Relaxed structures: Mg4Se3Te

A uniaxial stress strained Mg4Se3Te along [1-100]. Positive strain is tensile. Indices refer to the conventional cell of the ordered crystal (P3m1). The atoms and the rest of the lattice relaxed, so that the only stress is the imposed one.

Mg4Se3Te (P3m1), -0.8% uniaxial strain along [1-100], relaxed in PBEsol (VASP):
{"group": "Cm", "cell": {"a": 7.395, "b": 4.319, "c": 13.903, "beta": 90.03}, "sites": [["Mg", "2a", 0.1668, 0.5, 0.0058], ["Mg", "2a", 0.1669, 0.5, 0.4853], ["Mg", "2a", 0.4994, 0.5, 0.7665], ["Mg", "2a", 0.4999, 0.5, 0.2455], ["Se", "2a", 0.0018, 0, 0.0604], ["Se", "2a", 0.1646, 0.5, 0.8206], ["Se", "2a", 0.1651, 0.5, 0.3002], ["Te", "2a", 0.0022, 0, 0.5656]]}

Mg4Se3Te (P3m1), +0.8% uniaxial strain along [1-100], relaxed in PBEsol (VASP):
{"group": "Cm", "cell": {"a": 7.514, "b": 4.289, "c": 13.838, "beta": 90.03}, "sites": [["Mg", "2a", 0.3334, 0, 0.4857], ["Mg", "2a", 0.3334, 0, 0.0063], ["Mg", "2a", 0.4995, 0.5, 0.7672], ["Mg", "2a", 0.5, 0.5, 0.2459], ["Se", "2a", 0.0017, 0, 0.0599], ["Se", "2a", 0.3314, 0, 0.8202], ["Se", "2a", 0.3319, 0, 0.2996], ["Te", "2a", 0.0019, 0, 0.5651]]}

Mg4Se3Te (P3m1), +1.6% uniaxial strain along [1-100], relaxed in PBEsol (VASP):
{"group": "Cm", "cell": {"a": 7.574, "b": 4.276, "c": 13.801, "beta": 90.06}, "sites": [["Mg", "2a", 0.3335, 0, 0.0066], ["Mg", "2a", 0.3336, 0, 0.4859], ["Mg", "2a", 0.499, 0.5, 0.7676], ["Mg", "2a", 0.5, 0.5, 0.2461], ["Se", "2a", 0.0032, 0, 0.0596], ["Se", "2a", 0.3296, 0, 0.82], ["Se", "2a", 0.3305, 0, 0.2993], ["Te", "2a", 0.0039, 0, 0.5649]]}

Mg4Se3Te (P3m1), +1.6% uniaxial strain along [1-100], other dimensions held, relaxed in PBEsol (VASP):
{"group": "Cm", "cell": {"a": 7.574, "b": 4.304, "c": 13.872, "beta": 90.0}, "sites": [["Mg", "2a", 0.3334, 0, 0.4859], ["Mg", "2a", 0.3335, 0, 0.0064], ["Mg", "2a", 0.4995, 0.5, 0.7673], ["Mg", "2a", 0.5, 0.5, 0.246], ["Se", "2a", 0.0022, 0, 0.0598], ["Se", "2a", 0.3309, 0, 0.8202], ["Se", "2a", 0.3313, 0, 0.2996], ["Te", "2a", 0.0025, 0, 0.5648]]}
